Relaxed structures: Al2PSb

In Al2PSb, a fraction x of the Al atoms was replaced by Ga. Every composition used one cell of 8 atoms with 4 of these sites, and the atoms and the lattice relaxed.

Al2PSb (I-42d), relaxed in LDA (CP2K):
{"group": "I-42d", "cell": {"a": 5.764, "c": 11.45}, "sites": [["Al", "8d", 0.2127, 0.75, 0.625], ["P", "4b", 0, 0, 0.5], ["Sb", "4a", 0, 0, 0]]}

Al3GaP2Sb2 (C2), relaxed in PBEsol (our DFT code):
{"group": "C2", "cell": {"a": 12.892, "b": 5.806, "c": 5.806, "beta": 116.75}, "sites": [["Al", "2b", 0, 0.163, 0.5], ["Al", "4c", 0.2499, 0.1245, 0.2895], ["Ga", "2a", 0, 0.589, 0], ["P", "4c", 0.1245, 0.3755, 0.3738], ["Sb", "4c", 0.1254, 0.8739, 0.8762]]}

Al3GaP2Sb2 (C2), relaxed in r2SCAN (our DFT code):
{"group": "C2", "cell": {"a": 12.933, "b": 5.821, "c": 5.821, "beta": 116.72}, "sites": [["Al", "2a", 0, 0.4126, 0], ["Al", "4c", 0.2499, 0.3745, 0.7888], ["Ga", "2b", 0, 0.8396, 0.5], ["P", "4c", 0.1247, 0.6252, 0.8744], ["Sb", "4c", 0.1254, 0.1242, 0.3759]]}

AlGaPSb (Cc), relaxed in PBEsol (our DFT code):
{"group": "Cc", "cell": {"a": 8.198, "b": 8.197, "c": 7.058, "beta": 125.49}, "sites": [["Al", "4a", 0.4807, 0.1053, 0.7501], ["Ga", "4a", 0.0188, 0.1434, 0.7499], ["P", "4a", 0.3744, 0.1257, 0], ["Sb", "4a", 0.3761, 0.3759, 0.5]]}

AlGaPSb (Cc), relaxed in r2SCAN (our DFT code):
{"group": "Cc", "cell": {"a": 8.22, "b": 8.22, "c": 7.08, "beta": 125.45}, "sites": [["Al", "4a", 0.481, 0.1055, 0.7501], ["Ga", "4a", 0.0185, 0.143, 0.7499], ["P", "4a", 0.3747, 0.1253, 0], ["Sb", "4a", 0.3758, 0.3756, 0.5]]}

AlGaPSb (Cc), relaxed in LDA (CP2K):
{"group": "Cc", "cell": {"a": 8.129, "b": 8.128, "c": 7.006, "beta": 125.44}, "sites": [["Al", "4a", 0.4812, 0.1061, 0.75], ["Ga", "4a", 0.0184, 0.1433, 0.75], ["P", "4a", 0.3747, 0.1252, 0], ["Sb", "4a", 0.3757, 0.3759, 0.5]]}
